Relaxed structures: Sn3Bi2Se3Te3

Biaxial strain was applied to Sn3Bi2Se3Te3 in the (010) plane. Positive strain is tensile. Indices refer to the conventional cell of the ordered crystal (C2/m). The atoms and the rest of the lattice relaxed, so that the only stress is the imposed one.

Sn3Bi2Se3Te3 (C2/m), +1% biaxial strain in the (010) plane, relaxed in r2SCAN (VASP):
{"group": "C2/m", "cell": {"a": 13.986, "b": 6.085, "c": 8.723, "beta": 109.56}, "sites": [["Bi", "4i", 0.163, 0.5, 0.8355], ["Se", "2d", 0, 0.5, 0.5], ["Se", "4i", 0.176, 0, 0.8245], ["Sn", "2c", 0, 0, 0.5], ["Sn", "4i", 0.1722, 0.5, 0.333], ["Te", "2b", 0, 0.5, 0], ["Te", "4i", 0.1635, 0, 0.3235]]}

Sn3Bi2Se3Te3 (C2/m), +1% biaxial strain in the (010) plane, relaxed in PBEsol (VASP):
{"group": "C2/m", "cell": {"a": 13.822, "b": 6.019, "c": 8.622, "beta": 109.85}, "sites": [["Bi", "4i", 0.1642, 0.5, 0.8368], ["Se", "2d", 0, 0.5, 0.5], ["Se", "4i", 0.1753, 0, 0.8224], ["Sn", "2c", 0, 0, 0.5], ["Sn", "4i", 0.1721, 0.5, 0.338], ["Te", "2b", 0, 0.5, 0], ["Te", "4i", 0.16, 0, 0.318]]}

Sn3Bi2Se3Te3 (C2/m), +2% biaxial strain in the (010) plane, relaxed in r2SCAN (VASP):
{"group": "C2/m", "cell": {"a": 14.124, "b": 6.07, "c": 8.809, "beta": 109.56}, "sites": [["Bi", "4i", 0.1621, 0.5, 0.8347], ["Se", "2d", 0, 0.5, 0.5], ["Se", "4i", 0.1774, 0, 0.8241], ["Sn", "2c", 0, 0, 0.5], ["Sn", "4i", 0.1722, 0.5, 0.331], ["Te", "2b", 0, 0.5, 0], ["Te", "4i", 0.1658, 0, 0.3266]]}

Sn3Bi2Se3Te3 (C2/m), +2% biaxial strain in the (010) plane, relaxed in PBEsol (VASP):
{"group": "C2/m", "cell": {"a": 13.959, "b": 6.005, "c": 8.708, "beta": 109.85}, "sites": [["Bi", "4i", 0.1635, 0.5, 0.8365], ["Se", "2d", 0, 0.5, 0.5], ["Se", "4i", 0.1771, 0, 0.8218], ["Sn", "2c", 0, 0, 0.5], ["Sn", "4i", 0.1715, 0.5, 0.3363], ["Te", "2b", 0, 0.5, 0], ["Te", "4i", 0.1624, 0, 0.3216]]}

Sn3Bi2Se3Te3 (C2/m), +3% biaxial strain in the (010) plane, relaxed in r2SCAN (VASP):
{"group": "C2/m", "cell": {"a": 14.263, "b": 6.054, "c": 8.895, "beta": 109.56}, "sites": [["Bi", "4i", 0.1607, 0.5, 0.833], ["Se", "2d", 0, 0.5, 0.5], ["Se", "4i", 0.1782, 0, 0.8232], ["Sn", "2c", 0, 0, 0.5], ["Sn", "4i", 0.1728, 0.5, 0.3288], ["Te", "2b", 0, 0.5, 0], ["Te", "4i", 0.168, 0, 0.3295]]}

Sn3Bi2Se3Te3 (C2/m), +3% biaxial strain in the (010) plane, relaxed in PBEsol (VASP):
{"group": "C2/m", "cell": {"a": 14.096, "b": 5.992, "c": 8.793, "beta": 109.85}, "sites": [["Bi", "4i", 0.1627, 0.5, 0.836], ["Se", "2d", 0, 0.5, 0.5], ["Se", "4i", 0.1787, 0, 0.8214], ["Sn", "2c", 0, 0, 0.5], ["Sn", "4i", 0.1711, 0.5, 0.3343], ["Te", "2b", 0, 0.5, 0], ["Te", "4i", 0.1648, 0, 0.3251]]}

Sn3Bi2Se3Te3 (C2/m), +3% biaxial strain in the (010) plane, other dimensions held, relaxed in r2SCAN (VASP):
{"group": "C2/m", "cell": {"a": 14.263, "b": 6.1, "c": 8.895, "beta": 109.56}, "sites": [["Bi", "4i", 0.1612, 0.5, 0.8335], ["Se", "2d", 0, 0.5, 0.5], ["Se", "4i", 0.1785, 0, 0.824], ["Sn", "2c", 0, 0, 0.5], ["Sn", "4i", 0.1724, 0.5, 0.3289], ["Te", "2b", 0, 0.5, 0], ["Te", "4i", 0.1681, 0, 0.3298]]}

Sn3Bi2Se3Te3 (C2/m), +3% biaxial strain in the (010) plane, other dimensions held, relaxed in PBEsol (VASP):
{"group": "C2/m", "cell": {"a": 14.096, "b": 6.033, "c": 8.793, "beta": 109.85}, "sites": [["Bi", "4i", 0.163, 0.5, 0.836], ["Se", "2d", 0, 0.5, 0.5], ["Se", "4i", 0.1788, 0, 0.822], ["Sn", "2c", 0, 0, 0.5], ["Sn", "4i", 0.1708, 0.5, 0.3341], ["Te", "2b", 0, 0.5, 0], ["Te", "4i", 0.165, 0, 0.3257]]}
